Relaxed structures: Ta3WC2

One point defect at a time was put into Ta3WC2: C vacancy (next to 6 Ta); C vacancy (next to 3 Ta and 3 W). The perfect cell has 24 atoms. Its lattice was held, and the atoms relaxed.

A neutral C vacancy (next to 6 Ta) in Ta3WC2 (P3m1), 24-atom cell, relaxed in PBEsol (GPAW):
{"group": "P3m1", "cell": {"a": 6.171, "c": 9.667}, "sites": [["C", "1a", 0, 0, 0.5058], ["C", "3d", 0.0002, 0.5001, 0.5063], ["C", "3d", 0.5003, 0.0006, 0.9968], ["Ta", "1b", "1/3", "2/3", 0.376], ["Ta", "1b", "1/3", "2/3", 0.8693], ["Ta", "1c", "2/3", "1/3", 0.1245], ["Ta", "3d", 0.1678, 0.3356, 0.1268], ["Ta", "3d", 0.3337, 0.1669, 0.3774], ["Ta", "3d", 0.3369, 0.1685, 0.8669], ["W", "1c", "2/3", "1/3", 0.6284], ["W", "3d", 0.1665, 0.3329, 0.6255]]}

A neutral C vacancy (next to 3 Ta and 3 W) in Ta3WC2 (P3m1), 24-atom cell, relaxed in PBEsol (GPAW):
{"group": "P3m1", "cell": {"a": 6.171, "c": 9.667}, "sites": [["C", "1a", 0, 0, 0.9968], ["C", "3d", 0.0012, 0.5006, 0.5062], ["C", "3d", 0.5001, 0.0002, 0.9963], ["Ta", "1b", "1/3", "2/3", 0.3786], ["Ta", "1b", "1/3", "2/3", 0.8637], ["Ta", "1c", "2/3", "1/3", 0.1279], ["Ta", "3d", 0.1668, 0.3336, 0.1259], ["Ta", "3d", 0.3313, 0.1657, 0.3781], ["Ta", "3d", 0.3329, 0.1664, 0.8679], ["W", "1c", "2/3", "1/3", 0.6245], ["W", "3d", 0.1678, 0.3356, 0.6266]]}
